Crystal record: SnZnHgTe3 (Imm2)

This crystal was built from PbCdHgS3 (Imm2; itself made from CdS by substitution) by replacing S by Te, then replacing Cd by Zn, then replacing Pb by Sn.

Structure relaxed by PBEsol in our DFT code. Also run on that structure: the hybrid HSE06@PBE (GPAW). Relaxed separately: the machine-learned potential PET-OMat-S.

Computing times, on virtual CPUs of a shared Intel Xeon (Granite Rapids) server
Method | k-points | One run
PBEsol (our DFT code) | 6×6×6 | 2.3 min on 1 CPU
r2SCAN (our DFT code) | 6×6×6 | 2 min on 1 CPU
HSE06@PBE (GPAW) | 3×3×3 | not given
PET-OMat-S | n/a | under 1 s on 1 CPU
One run is the wall time to compute the 6-atom cell from scratch, at fixed geometry with those k-points, plus any analysis of its bands, orbitals and charges, which differs between methods.

A machine-learned potential finds that this structure, once disturbed, distorts and gains at least 51 meV per atom. The HSE06@PBE k-mesh misses a band edge, which was reached by a step of 0.33 eV along the PBEsol bands. Spin-orbit coupling is left out of the properties listed below, though the crystal holds Hg and Te.

Property | Method and value
Band gap (eV) | PBEsol gives 0.13, HSE06@PBE gives 0.57
Formation energy (eV/atom) | PBEsol gives −0.116, PET-OMat-S gives −0.198
Volume per atom (Å³) | PBEsol gives 35.06, PET-OMat-S gives 37.25

At 0 K, PET-OMat-S finds a vibration that is very soft or unstable.

{"space_group": "Imm2 (No. 44)", "abc_angstrom": [4.488, 4.526, 20.714], "angles": [90, 90, 90], "sites": [["Te", "2b", 0.5, 0, 0.2585], ["Te", "2b", 0, 0.5, 0.3947], ["Te", "2b", 0, 0.5, 0.0955], ["Zn", "2a", 0, 0, 0.3268], ["Hg", "2a", 0, 0, 0.678], ["Sn", "2a", 0, 0, 0.9965]]}

Zn has 4 Te at 2.65 to 2.66 Å; Sn has 4 Te at 3.05 to 3.08 Å; Hg has 4 Te at 2.81 to 2.82 Å.